Relaxed structures: Cu2SnTe3

In Cu2SnTe3, a fraction x of the Sn atoms was replaced by Pb. Every composition used one cell of 12 atoms with 2 of these sites, and the atoms and the lattice relaxed.

Cu2SnTe3 (Cm), relaxed in N12 (VASP):
{"group": "Cm", "cell": {"a": 7.453, "b": 12.932, "c": 4.355, "beta": 125.73}, "sites": [["Cu", "4b", 0.0003, 0.3294, 0.9998], ["Sn", "2a", 0.0264, 0, 0.0271], ["Te", "2a", 0.2229, 0.5, 0.2237], ["Te", "4b", 0.2777, 0.179, 0.2775]]}

Cu4SnPbTe6 (Cm), relaxed in PBEsol (our DFT code):
{"group": "Cm", "cell": {"a": 7.437, "b": 13.021, "c": 7.442, "beta": 108.75}, "sites": [["Cu", "4b", 0.0005, 0.3301, 0.0001], ["Cu", "4b", 0.0021, 0.1719, 0.4994], ["Pb", "2a", 0.015, 0, 0.9813], ["Sn", "2a", 0.01, 0.5, 0.4902], ["Te", "2a", 0.0953, 0.5, 0.8898], ["Te", "2a", 0.1097, 0, 0.4015], ["Te", "4b", 0.1399, 0.3204, 0.3601], ["Te", "4b", 0.1452, 0.1902, 0.8564]]}

Cu4SnPbTe6 (Cm), relaxed in N12 (VASP):
{"group": "Cm", "cell": {"a": 7.481, "b": 13.072, "c": 7.48, "beta": 108.48}, "sites": [["Cu", "4b", 0.0019, 0.1722, 0.4997], ["Cu", "4b", 0.4997, 0.1701, 0.9991], ["Pb", "2a", 0.015, 0, 0.9832], ["Sn", "2a", 0.0101, 0.5, 0.4905], ["Te", "2a", 0.0977, 0.5, 0.8862], ["Te", "2a", 0.1142, 0, 0.4009], ["Te", "4b", 0.1386, 0.3228, 0.3609], ["Te", "4b", 0.144, 0.1881, 0.8573]]}

Cu4SnPbTe6 (Cm), relaxed in HSE06 (our DFT code):
{"group": "Cm", "cell": {"a": 7.539, "b": 13.111, "c": 7.537, "beta": 108.45}, "sites": [["Cu", "4b", 0.0007, 0.1714, 0.5005], ["Cu", "4b", 0.499, 0.1697, 0.0001], ["Pb", "2a", 0.0166, 0, 0.9833], ["Sn", "2a", 0.0113, 0.5, 0.4881], ["Te", "2a", 0.106, 0.5, 0.8825], ["Te", "2a", 0.1171, 0, 0.3939], ["Te", "4b", 0.1367, 0.3244, 0.3632], ["Te", "4b", 0.1407, 0.1837, 0.8597]]}

Cu4SnPbTe6 (Cm), relaxed in LDA (CP2K):
{"group": "Cm", "cell": {"a": 7.412, "b": 12.923, "c": 7.405, "beta": 108.77}, "sites": [["Cu", "4b", 0.0002, 0.3301, 0.9996], ["Cu", "4b", 0.0019, 0.1713, 0.4994], ["Pb", "2a", 0.0136, 0, 0.9831], ["Sn", "2a", 0.0108, 0.5, 0.4893], ["Te", "2a", 0.099, 0.5, 0.8882], ["Te", "2a", 0.1118, 0, 0.3986], ["Te", "4b", 0.1396, 0.3209, 0.3607], ["Te", "4b", 0.1434, 0.1871, 0.858]]}

Cu2PbTe3 (Cm), relaxed in r2SCAN (our DFT code):
{"group": "Cm", "cell": {"a": 7.538, "b": 13.286, "c": 4.37, "beta": 125.28}, "sites": [["Cu", "4b", 0.496, 0.1721, 0.9962], ["Pb", "2a", 0.4746, 0.5, 0.9756], ["Te", "2a", 0.3025, 0, 0.8025], ["Te", "4b", 0.2128, 0.3129, 0.7121]]}

Cu2PbTe3 (Cm), relaxed in HSE06 (our DFT code):
{"group": "Cm", "cell": {"a": 7.562, "b": 13.194, "c": 4.433, "beta": 125.86}, "sites": [["Cu", "4b", 0.4999, 0.171, 0], ["Pb", "2a", 0.4725, 0.5, 0.9728], ["Te", "2a", 0.2844, 0, 0.7845], ["Te", "4b", 0.2189, 0.318, 0.7187]]}
